SrCaRuCuO6 (R3)

This crystal was derived from Ca2RuAgO6 (R3) by replacing Ag by Cu, then replacing 50% of the Ca by Sr in an ordered pattern.

We optimised the atoms and lattice with plane-wave PBEsol in VASP, keeping the symmetry. For comparison we relaxed it with the machine-learned potential SevenNet-l3i5 and r2SCAN (VASP).

Computing times, on virtual CPUs of a shared Intel Xeon server
Method | k-points | One run
PBEsol (VASP) | 7×7×7 | not given
r2SCAN (VASP) | 7×7×7 | not given
TM (VASP) | 7×7×7 | not given
r2SCANh (VASP) | 3×3×3 | not given
HSE06 (VASP) | 4×4×4 | not given
SevenNet-l3i5 | n/a | under 1 s on 1 CPU
PBEsol+DMFT (w2dynamics) | 8×8×8 | 16 min on 8 CPUs
One run is the wall time to compute the 10-atom cell from scratch, at fixed geometry with those k-points, plus any analysis of its bands, orbitals and charges, which differs between methods. Semilocal runs correct the energies, forces and stresses of r2SCANh (VASP) for a coarse k-mesh, and a single run's time leaves them out. DMFT's k-points and times are for primitive cells, which can have fewer atoms, and one run covers its bands and all the iterations of its loop.

PBEsol often misses the gap of magnetic compounds like this one. The spins were started parallel, and another order may lie lower.

Formation energy (eV/atom): PBEsol gives −1.769, SevenNet-l3i5 gives −1.629
Spin moment per atom (μB): PBEsol gives 0.10, r2SCAN gives 0.41
Volume per atom (Å³): PBEsol gives 11.58, SevenNet-l3i5 gives 12.22

It has no band gap in PBEsol. Dynamical mean-field theory (PBEsol+DMFT in w2dynamics; U = 9.4 eV and J = 0.98 eV on Cu d; U = 4.8 eV and J = 0.62 eV on Ru d; a static U of 8 eV on O p) describes the paramagnet at 600 K. Such results depend on U and J, and some true Mott insulators stay metals. The paramagnet is a bad metal, in which d electrons of Ru scatter too strongly to form quasiparticles, so it has no mass enhancement. It has unscreened d moments of up to 1.5 μB.

At 0 K, SevenNet-l3i5 finds it unstable against strain.

The crystal is trigonal (R3). Its primitive cell in POSCAR format:
SrCaRuCuO6
1.0
2.7629 1.5952 4.3779
-2.7629 1.5952 4.3779
0 -3.1903 4.3779
O Sr Ca Ru Cu
6 1 1 1 1
Direct
0.1818 0.7072 0.3023
0.7072 0.3023 0.1818
0.3023 0.1818 0.7072
0.2388 0.6484 0.8065
0.6484 0.8065 0.2388
0.8065 0.2388 0.6484
0.7416 0.7416 0.7416
0.2518 0.2518 0.2518
0.4903 0.4903 0.4903
0.9923 0.9923 0.9923

Ca has 6 O at 2.34 to 2.44 Å; Cu has 6 O at 1.98 to 2.09 Å; Ru has 6 O at 1.89 to 1.95 Å.